Relaxed structures: TaMoSiC3

In TaMoSiC3, every Mo atom was replaced by Cr or W. Each began in the structure of TaMoSiC3, and the atoms and the lattice relaxed within its symmetry.

TaMoSiC3 (P3m1), relaxed in TM (VASP):
{"group": "P3m1", "cell": {"a": 3.164, "c": 8.477}, "sites": [["C", "1a", 0, 0, 0.9745], ["C", "1b", "1/3", "2/3", 0.3267], ["C", "1c", "2/3", "1/3", 0.6853], ["Mo", "1c", "2/3", "1/3", 0.4333], ["Si", "1a", 0, 0, 0.7466], ["Ta", "1b", "1/3", "2/3", 0.0836]]}

TaMoSiC3 (P3m1), relaxed in HISS (our DFT code):
{"group": "P3m1", "cell": {"a": 3.163, "c": 8.403}, "sites": [["C", "1a", 0, 0, 0.9768], ["C", "1b", "1/3", "2/3", 0.3285], ["C", "1c", "2/3", "1/3", 0.6836], ["Mo", "1c", "2/3", "1/3", 0.4308], ["Si", "1a", 0, 0, 0.7469], ["Ta", "1b", "1/3", "2/3", 0.0834]]}

TaMoSiC3 (P3m1), relaxed in optB88-vdW (CP2K):
{"group": "P3m1", "cell": {"a": 3.189, "c": 8.511}, "sites": [["C", "1a", 0, 0, 0.9768], ["C", "1b", "1/3", "2/3", 0.3254], ["C", "1c", "2/3", "1/3", 0.6848], ["Mo", "1c", "2/3", "1/3", 0.4318], ["Si", "1a", 0, 0, 0.7479], ["Ta", "1b", "1/3", "2/3", 0.0833]]}

TaCrSiC3 (P3m1), spin-polarized, relaxed in PBEsol (our DFT code):
{"group": "P3m1", "cell": {"a": 3.18, "c": 7.917}, "sites": [["C", "1a", 0, 0, 0.978], ["C", "1b", "1/3", "2/3", 0.3643], ["C", "1c", "2/3", "1/3", 0.6681], ["Cr", "1c", "2/3", "1/3", 0.4118], ["Si", "1a", 0, 0, 0.7314], ["Ta", "1b", "1/3", "2/3", 0.0964]]}

TaCrSiC3 (P3m1), spin-polarized, relaxed in TM (VASP):
{"group": "P3m1", "cell": {"a": 3.186, "c": 7.946}, "sites": [["C", "1a", 0, 0, 0.9772], ["C", "1b", "1/3", "2/3", 0.3616], ["C", "1c", "2/3", "1/3", 0.6706], ["Cr", "1c", "2/3", "1/3", 0.4136], ["Si", "1a", 0, 0, 0.7318], ["Ta", "1b", "1/3", "2/3", 0.0952]]}

TaCrSiC3 (P3m1), spin-polarized, relaxed in HSE06 (our DFT code):
{"group": "P3m1", "cell": {"a": 3.199, "c": 8.12}, "sites": [["C", "1a", 0, 0, 0.9802], ["C", "1b", "1/3", "2/3", 0.3408], ["C", "1c", "2/3", "1/3", 0.677], ["Cr", "1c", "2/3", "1/3", 0.4233], ["Si", "1a", 0, 0, 0.7387], ["Ta", "1b", "1/3", "2/3", 0.09]]}

TaCrSiC3 (P3m1), spin-polarized, relaxed in HISS (our DFT code):
{"group": "P3m1", "cell": {"a": 3.201, "c": 8.104}, "sites": [["C", "1a", 0, 0, 0.9815], ["C", "1b", "1/3", "2/3", 0.3382], ["C", "1c", "2/3", "1/3", 0.6789], ["Cr", "1c", "2/3", "1/3", 0.4224], ["Si", "1a", 0, 0, 0.7393], ["Ta", "1b", "1/3", "2/3", 0.0897]]}

TaWSiC3 (P3m1), relaxed in PBEsol (our DFT code):
{"group": "P3m1", "cell": {"a": 3.168, "c": 8.454}, "sites": [["C", "1a", 0, 0, 0.9755], ["C", "1b", "1/3", "2/3", 0.3282], ["C", "1c", "2/3", "1/3", 0.6822], ["Si", "1a", 0, 0, 0.7481], ["Ta", "1b", "1/3", "2/3", 0.0834], ["W", "1c", "2/3", "1/3", 0.4325]]}

TaWSiC3 (P3m1), relaxed in TM (VASP):
{"group": "P3m1", "cell": {"a": 3.163, "c": 8.481}, "sites": [["C", "1a", 0, 0, 0.9739], ["C", "1b", "1/3", "2/3", 0.3275], ["C", "1c", "2/3", "1/3", 0.684], ["Si", "1a", 0, 0, 0.7477], ["Ta", "1b", "1/3", "2/3", 0.0833], ["W", "1c", "2/3", "1/3", 0.4337]]}

TaWSiC3 (P3m1), relaxed in HSE06 (our DFT code):
{"group": "P3m1", "cell": {"a": 3.173, "c": 8.453}, "sites": [["C", "1a", 0, 0, 0.9758], ["C", "1b", "1/3", "2/3", 0.3284], ["C", "1c", "2/3", "1/3", 0.6825], ["Si", "1a", 0, 0, 0.7483], ["Ta", "1b", "1/3", "2/3", 0.0832], ["W", "1c", "2/3", "1/3", 0.4318]]}

TaWSiC3 (P3m1), relaxed in HISS (our DFT code):
{"group": "P3m1", "cell": {"a": 3.166, "c": 8.408}, "sites": [["C", "1a", 0, 0, 0.9757], ["C", "1b", "1/3", "2/3", 0.3291], ["C", "1c", "2/3", "1/3", 0.6825], ["Si", "1a", 0, 0, 0.7485], ["Ta", "1b", "1/3", "2/3", 0.083], ["W", "1c", "2/3", "1/3", 0.4312]]}

TaWSiC3 (P3m1), relaxed in optB88-vdW (CP2K):
{"group": "P3m1", "cell": {"a": 3.189, "c": 8.5}, "sites": [["C", "1a", 0, 0, 0.976], ["C", "1b", "1/3", "2/3", 0.3275], ["C", "1c", "2/3", "1/3", 0.6827], ["Si", "1a", 0, 0, 0.749], ["Ta", "1b", "1/3", "2/3", 0.0832], ["W", "1c", "2/3", "1/3", 0.4316]]}

TaCrSiC3 (P3m1), held on the lattice of TaMoSiC3, spin-polarized, relaxed in r2SCAN (our DFT code):
{"group": "P3m1", "cell": {"a": 3.187, "c": 8.453}, "sites": [["C", "1a", 0, 0, 0.9791], ["C", "1b", "1/3", "2/3", 0.3396], ["C", "1c", "2/3", "1/3", 0.6768], ["Cr", "1c", "2/3", "1/3", 0.4237], ["Si", "1a", 0, 0, 0.7395], ["Ta", "1b", "1/3", "2/3", 0.0913]]}

TaCrSiC3 (P3m1), held on the lattice of TaMoSiC3, spin-polarized, relaxed in PBEsol (our DFT code):
{"group": "P3m1", "cell": {"a": 3.167, "c": 8.444}, "sites": [["C", "1a", 0, 0, 0.9779], ["C", "1b", "1/3", "2/3", 0.3482], ["C", "1c", "2/3", "1/3", 0.6721], ["Cr", "1c", "2/3", "1/3", 0.4214], ["Si", "1a", 0, 0, 0.7364], ["Ta", "1b", "1/3", "2/3", 0.0939]]}

TaCrSiC3 (P3m1), held on the lattice of TaMoSiC3, spin-polarized, relaxed in TM (VASP):
{"group": "P3m1", "cell": {"a": 3.165, "c": 8.477}, "sites": [["C", "1a", 0, 0, 0.9765], ["C", "1b", "1/3", "2/3", 0.3431], ["C", "1c", "2/3", "1/3", 0.6752], ["Cr", "1c", "2/3", "1/3", 0.425], ["Si", "1a", 0, 0, 0.7378], ["Ta", "1b", "1/3", "2/3", 0.0925]]}

TaCrSiC3 (P3m1), held on the lattice of TaMoSiC3, spin-polarized, relaxed in HSE06 (our DFT code):
{"group": "P3m1", "cell": {"a": 3.17, "c": 8.446}, "sites": [["C", "1a", 0, 0, 0.9794], ["C", "1b", "1/3", "2/3", 0.3363], ["C", "1c", "2/3", "1/3", 0.6781], ["Cr", "1c", "2/3", "1/3", 0.4251], ["Si", "1a", 0, 0, 0.7401], ["Ta", "1b", "1/3", "2/3", 0.091]]}

TaCrSiC3 (P3m1), held on the lattice of TaMoSiC3, spin-polarized, relaxed in HISS (our DFT code):
{"group": "P3m1", "cell": {"a": 3.163, "c": 8.404}, "sites": [["C", "1a", 0, 0, 0.9797], ["C", "1b", "1/3", "2/3", 0.3333], ["C", "1c", "2/3", "1/3", 0.68], ["Cr", "1c", "2/3", "1/3", 0.4253], ["Si", "1a", 0, 0, 0.7411], ["Ta", "1b", "1/3", "2/3", 0.0907]]}
